Relaxed structures: YbTe

The outermost plane of Yb on both faces of a (001) film of YbTe was replaced by Zn, Cd or Pb. The film has 8 atoms in its cell. They relaxed, at the in-plane lattice that an earlier step gave it.

A (001) film of YbTe, about 12 Å thick, relaxed in PBEsol:
8
Lattice="4.3548 0 0 0 4.3548 0 0 0 22.3413" pbc="T T F"
Te 2.177 2.177 6.411
Yb 0 0 6.698
Yb 2.177 2.177 9.548
Te 0 0 9.699
Te 2.177 2.177 12.643
Yb 0 0 12.793
Yb 2.177 2.177 15.643
Te 0 0 15.93

A (001) film of YbTe, about 12 Å thick, with Zn for the outermost Yb, relaxed in PBEsol:
8
Lattice="4.3548 0 0 0 4.3548 0 0 0 22.5015" pbc="T T F"
Te 2.177 2.177 6.562
Zn 0 0 6.914
Yb 2.177 2.177 9.569
Te 0 0 9.773
Te 2.177 2.177 12.728
Yb 0 0 12.932
Zn 2.177 2.177 15.588
Te 0 0 15.939

A (001) film of YbTe, about 12 Å thick, with Cd for the outermost Yb, relaxed in PBEsol:
8
Lattice="4.3548 0 0 0 4.3548 0 0 0 22.5015" pbc="T T F"
Te 2.177 2.177 6.472
Cd 0 0 6.751
Yb 2.177 2.177 9.528
Te 0 0 9.805
Te 2.177 2.177 12.696
Yb 0 0 12.974
Cd 2.177 2.177 15.751
Te 0 0 16.029

A (001) film of YbTe, about 12 Å thick, with Pb for the outermost Yb, relaxed in PBEsol:
8
Lattice="4.3548 0 0 0 4.3548 0 0 0 22.5015" pbc="T T F"
Te 2.177 2.177 6.454
Pb 0 0 6.709
Yb 2.177 2.177 9.53
Te 0 0 9.785
Te 2.177 2.177 12.717
Yb 0 0 12.972
Pb 2.177 2.177 15.792
Te 0 0 16.047
